Magnetic moments of Sr4TiV2O10 (I4/mmm)

The starting structure is that of Sr4Ti3O10 (I4/mmm), with the Ti on one of its sites replaced by V.

VASP relaxed the atoms and the lattice in PBE+U, with PBE PAW potentials (O, Ti_pv, V_pv, Sr_sv), a 520 eV cutoff, Gaussian smearing of 0.05 eV, U = 3.25 eV on V d and 6×6×6 k-points along the computed cell's own vectors. r2SCAN was run once at that geometry, with no U, from the same starting spins. The spins are collinear and spin–orbit coupling is left out, so no moment has an orbital part. An atom's moment is the part within a sphere round it, so the atoms' moments needn't add up to the cell's. In a test, such moments on V to Ni lay typically 0.2 to 0.4 μB from measured ordered moments. In a test, a search of spin orders like the one below ended with antiparallel spins for three in four known antiferromagnets, and with parallel ones for seven in eight ferromagnets.

Computing times, on virtual CPUs of a shared server
Method | k-points | Work | Runs | Total CPU time
PBE+U (VASP) | 6×6×6 | 1 cell of 17 atoms, relaxed | 4 | 76 min
r2SCAN (VASP) | 6×6×6 | 1 cell of 17 atoms, fixed geometry | 1 | 50 min
A total includes any relaxation, mostly from another method's geometry, and further runs for band edges, spin states, other properties or references, whose cells and meshes can differ.

The PBE+U formation energy is against the pure elements, each relaxed by the same method but with no U on V. It includes the fitted corrections of Wang et al. (2021) that the Materials Project uses: −0.687 eV for each O and −1.700 eV for each V. In a test on known compounds, such values lay typically 0.05 eV per atom from measured enthalpies, and over 0.18 in one case of ten. It doesn't show whether the crystal is stable against other compounds.

The crystal is tetragonal, I4/mmm (No. 139), with a = 3.968 Å, c = 27.811 Å. These and the sites are of the conventional cell, and the computed one has 17 atoms.

Element | Site | Position | Spin moment in PBE+U (μB) | Spin moment in r2SCAN (μB)
O | 8g | 0, 1/2, 0.1391 | 0.02 | −0.01
O | 4e | 0, 0, 0.2089 | −0.04 | −0.02
O | 4c | 0, 1/2, 0 | 0.00 | −0.01
O | 4e | 0, 0, 0.0707 | −0.02 | −0.03
Ti | 2a | 0, 0, 0 | 0.00 | 0.06
V | 4e | 0, 0, 0.1408 | 0.98 | 0.98
Sr | 4e | 0, 0, 0.4298 | 0.00 | 0.00
Sr | 4e | 0, 0, 0.2998 | 0.00 | 0.00

Property | Method and value
Net spin moment of the 17-atom cell | PBE+U gives 2.00 μB, r2SCAN gives 2.00 μB
Formation energy | PBE+U gives −3.143 eV/atom
Volume | PBE+U gives 12.88 Å³ per atom

In PBE+U the state given has parallel spins, and a gap at the computed k-points. Its spins started with sizes of 0.6 μB on Ti and 3 μB on V. The crystal was first relaxed from a start with parallel spins, and one other pattern of signs was then tried at that geometry. The first state is the one given. The other had antiparallel spins that cancel, and lay within 1 meV per atom of V of it, above or below. So small a difference leaves the true order open. The relaxation kept the symmetry of the atoms and their starting spins. Any distortions of under 0.02 Å were then averaged out.